MgZrPdHg (F-43m)

This crystal was modelled from MgZrPdZn (F-43m) by replacing Zn by Hg.

VASP relaxed the cell in PBEsol, with PBE PAW potentials (Mg, Zr_sv, Pd, Hg), a 450 eV cutoff, Gaussian smearing of 0.1 eV. A copy was also relaxed with the hybrid HSE06 (VASP), the machine-learned potential PET-OMat-S and r2SCAN (VASP).

Computing times, on virtual CPUs of a shared AMD EPYC server
Method | k-points | One run
PBEsol (VASP) | 10×10×10 | 24 s on 1 CPU
r2SCAN (VASP) | 10×10×10 | 2.4 min on 1 CPU
MS-B86bl (VASP) | 10×10×10 | 2.4 min on 1 CPU
HSE06 (VASP) | 8×8×8 | 4.9 min on 16 CPUs
M06-SX (VASP) | 8×8×8 | 4.5 min on 16 CPUs
PET-OMat-S | n/a | under 1 s on 1 CPU
One run is the wall time to compute the 4-atom cell from scratch, at fixed geometry with those k-points, plus any analysis of its bands, orbitals and charges, which differs between methods. HSE06 (VASP) takes its exact exchange from every second k-point along each axis. M06-SX (VASP) takes its exact exchange from every second k-point along each axis.

The Fermi velocity is from interpolated bands, which at times puts it 10 to 20% too low. HSE06 tends to make a metal's bands too wide and its moments too large, so a GGA is often nearer to measurement. The density of states is a broadened average over interpolated bands, and can be 20% or more from the value at the Fermi level itself.

Property | PBEsol | HSE06 | PET-OMat-S | r2SCAN
Formation energy (eV/atom) | −0.496 | −0.540 | −0.442 | −0.477
Volume per atom (Å³) | 18.51 | 18.90 | 19.24 | 18.89
Bulk modulus (GPa) | 117 | n/a | 100 | 114
Density of states at E_F (states/eV per atom) | 0.53 | 0.40 | n/a | 0.51
Shear modulus (GPa) | 33 | n/a | 29 | 32
Debye temperature from elasticity (K) | 238 | n/a | 225 | 234
Highest phonon at Γ (cm⁻¹) | 239 | n/a | 223 | 234
Mean Fermi velocity (10⁵ m/s) | 5.1 | 6.6 | n/a | 5.4

It has no band gap in PBEsol, and the states at the Fermi level are mainly Zr d and Pd d. It has none in HSE06 or M06-SX either.

At 0 K, PBEsol finds no imaginary vibration at the zone centre.

The crystal is cubic (F-43m). Its primitive cell in POSCAR format:
MgZrPdHg
1.0
0 3.3325 3.3325
3.3325 0 3.3325
3.3325 3.3325 0
Mg Hg Zr Pd
1 1 1 1
Direct
0 0 0
0.25 0.25 0.25
0.5 0.5 0.5
0.75 0.75 0.75